Crystal record: CaYAuGe (F-43m)

The starting structure is a calculated one from the Alexandria database (agm001285101).

Method
We optimised the atoms and lattice with plane-wave r2SCAN in our DFT code, keeping the symmetry. We then ran the hybrid HSE06 (our DFT code) on the result. For comparison we relaxed it with PBEsol (our DFT code) and the machine-learned potential PET-OMAD-S.

Computing times, on virtual CPUs of a shared AMD EPYC server
Method | k-points | One run
r2SCAN (our DFT code) | 8×8×8 | 25 s on 1 CPU
r2SCAN (VASP) | 8×8×8 | not given
PBEsol (our DFT code) | 8×8×8 | 18 s on 1 CPU
r2SCAN+SOC (our DFT code) | 8×8×8 | 42 s on 1 CPU
TASK (VASP) | 8×8×8 | not given
HSE06 (our DFT code) | 8×8×8 | 50 s on 4 CPUs
PET-OMAD-S | n/a | under 1 s on 1 CPU
One run is the wall time to compute the 4-atom cell from scratch, at fixed geometry with those k-points, plus any analysis of its bands, orbitals and charges, which differs between methods.

The Fermi velocity is from interpolated bands, which at times puts it 10 to 20% too low. HSE06 tends to make a metal's bands too wide and its moments too large, so a GGA is often nearer to measurement. The density of states is a broadened average over interpolated bands, and can be 20% or more from the value at the Fermi level itself.

Structure
Cubic, F-43m (No. 216), with a = 7.184 Å
Ca 4a (0, 0, 0)
Ge 4d (1/4, 1/4, 3/4)
Y 4b (0, 0, 1/2)
Au 4c (1/4, 1/4, 1/4)

Properties
Property | r2SCAN | HSE06 | PBEsol | PET-OMAD-S
Formation energy (eV/atom) | −0.840 | n/a | −0.783 | −0.780
Volume per atom (Å³) | 23.17 | n/a | 22.44 | 22.38
Bulk modulus (GPa) | n/a | n/a | 72 | 68
Density of states at E_F (states/eV per atom) | 0.28 | 0.25 | 0.34 | n/a
Highest phonon at Γ (cm⁻¹) | n/a | n/a | 198 | 196
Mean Fermi velocity (10⁵ m/s) | 4.8 | 5.2 | 4.6 | n/a

It has no band gap in r2SCAN. It has none in HSE06 either.

Stability
At 0 K, PBEsol finds no imaginary vibration at the zone centre.